Crystal record: Ta2NiPd11Al2 (I4/mmm)

This crystal was modelled from TaPd6Al (P4/mmm) by replacing 8.33% of the Pd by Ni in an ordered pattern.

How was it computed?
r2SCAN: meta-GGA DFT (VASP), gave the structure
PET-OMat-S: machine-learned potential, relaxed for itself

Computing times, on virtual CPUs of a shared Intel Xeon server
Method | k-points | One run
r2SCAN (VASP) | 6×6×6 | 4.5 min on 8 CPUs
PET-OMat-S | n/a | under 1 s on 1 CPU
One run is the wall time to compute the 16-atom cell from scratch, at fixed geometry with those k-points, plus any analysis of its bands, orbitals and charges, which differs between methods.

The properties listed below are for a state with no moment on Ni. The density of states is a broadened average over interpolated bands, and can be 20% or more from the value at the Fermi level itself.

Where are the atoms?
data_Ta2NiPd11Al2
_symmetry_space_group_name_H-M 'I4/mmm'
_symmetry_Int_Tables_number 139
_cell_length_a 5.494
_cell_length_b 5.494
_cell_length_c 15.528
_cell_angle_alpha 90
_cell_angle_beta 90
_cell_angle_gamma 90
loop_
_atom_site_label
_atom_site_fract_x
_atom_site_fract_y
_atom_site_fract_z
Al1 0 0.5 0.25
Ni1 0 0 0
Pd1 0 0 0.5
Pd2 0 0 0.251
Pd3 0.2473 0.2473 0.1225
Ta1 0 0.5 0

What is known of its stability?
At 0 K, PET-OMat-S finds no imaginary vibration in a supercell of 64 atoms. Its r2SCAN energy of mixing from TaPd6Al and TaNi6Al in the P4/mmm structure is +4 meV/atom.

What does the calculation predict?
Property | Method and value
Formation energy (eV/atom) | r2SCAN gives −0.576, PET-OMat-S gives −0.585
Volume per atom (Å³) | r2SCAN gives 14.65, PET-OMat-S gives 14.95
Bulk modulus (GPa) | PET-OMat-S gives 175
Density of states within 0.4 eV of E_F (states/eV per atom) | r2SCAN gives 0.20

It has no band gap in r2SCAN, and the states at the Fermi level are mainly Pd d and Pd p.